Au4Bi4O4SeS3 (Imm2)

This crystal was modelled from AuBiOS (C2/m) by replacing 25% of the S by Se in an ordered pattern.

VASP relaxed the cell in r2SCAN, with PBE PAW potentials (O, S, Se, Au, Bi_d), a 520 eV cutoff, Gaussian smearing of 0.1 eV. A copy was also relaxed with PBEsol (VASP) and the machine-learned potential SevenNet-l3i5.

Computing times, on virtual CPUs of a shared AMD EPYC server
Method | k-points | One run
r2SCAN (VASP) | 6×6×6 | 4.3 min on 16 CPUs
PBEsol (VASP) | 6×6×6 | 3.5 min on 12 CPUs
SevenNet-l3i5 | n/a | under 1 s on 1 CPU
One run is the wall time to compute the 16-atom cell from scratch, at fixed geometry with those k-points, plus any analysis of its bands, orbitals and charges, which differs between methods.

The formation energy's elemental references include the S8 molecule.

The crystal is orthorhombic (Imm2). Its primitive cell in POSCAR format:
Au4Bi4O4SeS3
1.0
0 0 5.6805
0 -5.6561 0
9.3433 2.8281 2.8403
O Se S Au Bi
4 1 3 4 4
Direct
0.748 0.0021 0.5026
0.2495 0.5005 0.5026
0.748 0.5005 0.5026
0.2495 0.0021 0.5026
0.6451 0.6049 0.2098
0.1456 0.1044 0.2088
0.8581 0.8919 0.7837
0.3525 0.3975 0.7951
0.2492 0.7514 0.0017
0.7553 0.2438 0.9894
0.2492 0.2503 0.0017
0.7553 0.7456 0.9894
0.4326 0.8174 0.6347
0.9331 0.3169 0.6337
0.0645 0.6855 0.3709
0.5647 0.1853 0.3707

Bi has 4 O at 2.35 to 2.36 Å.

At 0 K, SevenNet-l3i5 finds a vibration that is very soft or unstable.

Property | Method and value
Formation energy (eV/atom) | r2SCAN gives −0.696, PBEsol gives −0.669, SevenNet-l3i5 gives −0.621
Volume per atom (Å³) | r2SCAN gives 18.76, PBEsol gives 18.24, SevenNet-l3i5 gives 18.87

It has no band gap in r2SCAN.